Relaxed structures: CeSeH

In CeSeH, one Se atom in 8 was replaced by As, Te or I. All runs used one cell of 24 atoms, in which the atoms and the lattice relaxed.

CeSeH (P63/mmc), spin-polarized, relaxed in PBEsol (our DFT code):
{"group": "P6_3/mmc", "cell": {"a": 3.956, "c": 7.748}, "sites": [["Ce", "2c", "1/3", "2/3", 0.25], ["H", "2d", "1/3", "2/3", 0.75], ["Se", "2a", 0, 0, 0]]}

CeSeH (P63/mmc), spin-polarized, relaxed in SOGGA (VASP):
{"group": "P6_3/mmc", "cell": {"a": 3.933, "c": 7.679}, "sites": [["Ce", "2d", "1/3", "2/3", 0.75], ["H", "2c", "1/3", "2/3", 0.25], ["Se", "2a", 0, 0, 0]]}

CeSeH (P63/mmc), spin-polarized, relaxed in r2SCAN (VASP):
{"group": "P6_3/mmc", "cell": {"a": 4.036, "c": 8.016}, "sites": [["Ce", "2d", "1/3", "2/3", 0.75], ["H", "2c", "1/3", "2/3", 0.25], ["Se", "2a", 0, 0, 0]]}

As substituting for Se in CeSeH (P63/mmc), 1 in 8, spin-polarized, relaxed in PBEsol (our DFT code):
{"group": "P-3m1", "cell": {"a": 7.907, "c": 7.709}, "sites": [["As", "1a", 0, 0, 0], ["Ce", "2d", "1/3", "2/3", 0.2508], ["Ce", "6i", 0.1655, 0.3311, 0.7526], ["H", "2d", "1/3", "2/3", 0.7519], ["H", "6i", 0.167, 0.334, 0.2498], ["Se", "1b", 0, 0, 0.5], ["Se", "3e", 0, 0.5, 0], ["Se", "3f", 0, 0.5, 0.5]]}

As substituting for Se in CeSeH (P63/mmc), 1 in 8, spin-polarized, relaxed in SOGGA (VASP):
{"group": "P-3m1", "cell": {"a": 7.864, "c": 7.643}, "sites": [["As", "1a", 0, 0, 0], ["Ce", "2d", "1/3", "2/3", 0.2506], ["Ce", "6i", 0.1656, 0.3312, 0.7524], ["H", "2d", "1/3", "2/3", 0.7517], ["H", "6i", 0.167, 0.334, 0.2497], ["Se", "1b", 0, 0, 0.5], ["Se", "3e", 0, 0.5, 0], ["Se", "3f", 0, 0.5, 0.5]]}

As substituting for Se in CeSeH (P63/mmc), 1 in 8, spin-polarized, relaxed in r2SCAN (VASP):
{"group": "P-3m1", "cell": {"a": 8.053, "c": 7.953}, "sites": [["As", "1a", 0, 0, 0], ["Ce", "2d", "1/3", "2/3", 0.2503], ["Ce", "6i", 0.165, 0.33, 0.7531], ["H", "2d", "1/3", "2/3", 0.751], ["H", "6i", 0.1674, 0.3348, 0.2501], ["Se", "1b", 0, 0, 0.5], ["Se", "3e", 0, 0.5, 0], ["Se", "3f", 0, 0.5, 0.5]]}

Te substituting for Se in CeSeH (P63/mmc), 1 in 8, spin-polarized, relaxed in PBEsol (our DFT code):
{"group": "P-3m1", "cell": {"a": 7.947, "c": 7.849}, "sites": [["Ce", "2d", "1/3", "2/3", 0.2482], ["Ce", "6i", 0.1691, 0.3383, 0.7433], ["H", "2d", "1/3", "2/3", 0.7463], ["H", "6i", 0.1661, 0.3322, 0.2522], ["Se", "1b", 0, 0, 0.5], ["Se", "3e", 0, 0.5, 0], ["Se", "3f", 0, 0.5, 0.5], ["Te", "1a", 0, 0, 0]]}

Te substituting for Se in CeSeH (P63/mmc), 1 in 8, spin-polarized, relaxed in SOGGA (VASP):
{"group": "P-3m1", "cell": {"a": 7.901, "c": 7.779}, "sites": [["Ce", "2d", "1/3", "2/3", 0.2484], ["Ce", "6i", 0.1692, 0.3384, 0.7433], ["H", "2d", "1/3", "2/3", 0.7464], ["H", "6i", 0.166, 0.332, 0.252], ["Se", "1b", 0, 0, 0.5], ["Se", "3e", 0, 0.5, 0], ["Se", "3f", 0, 0.5, 0.5], ["Te", "1a", 0, 0, 0]]}

Te substituting for Se in CeSeH (P63/mmc), 1 in 8, spin-polarized, relaxed in r2SCAN (VASP):
{"group": "P-3m1", "cell": {"a": 8.11, "c": 8.115}, "sites": [["Ce", "2d", "1/3", "2/3", 0.2477], ["Ce", "6i", 0.1689, 0.3378, 0.744], ["H", "2d", "1/3", "2/3", 0.7467], ["H", "6i", 0.1666, 0.3331, 0.2528], ["Se", "1b", 0, 0, 0.5], ["Se", "3e", 0, 0.5, 0], ["Se", "3f", 0, 0.5, 0.5], ["Te", "1a", 0, 0, 0]]}

I substituting for Se in CeSeH (P63/mmc), 1 in 8, spin-polarized, relaxed in PBEsol (our DFT code):
{"group": "P-3m1", "cell": {"a": 7.952, "c": 7.899}, "sites": [["Ce", "2d", "1/3", "2/3", 0.2471], ["Ce", "6i", 0.1705, 0.3411, 0.7397], ["H", "2d", "1/3", "2/3", 0.7435], ["H", "6i", 0.1651, 0.3301, 0.2505], ["I", "1a", 0, 0, 0], ["Se", "1b", 0, 0, 0.5], ["Se", "3e", 0, 0.5, 0], ["Se", "3f", 0, 0.5, 0.5]]}

I substituting for Se in CeSeH (P63/mmc), 1 in 8, spin-polarized, relaxed in SOGGA (VASP):
{"group": "P-3m1", "cell": {"a": 7.9, "c": 7.82}, "sites": [["Ce", "2d", "1/3", "2/3", 0.2476], ["Ce", "6i", 0.1704, 0.3408, 0.7399], ["H", "2d", "1/3", "2/3", 0.7438], ["H", "6i", 0.1651, 0.3302, 0.2504], ["I", "1a", 0, 0, 0], ["Se", "1b", 0, 0, 0.5], ["Se", "3e", 0, 0.5, 0], ["Se", "3f", 0, 0.5, 0.5]]}
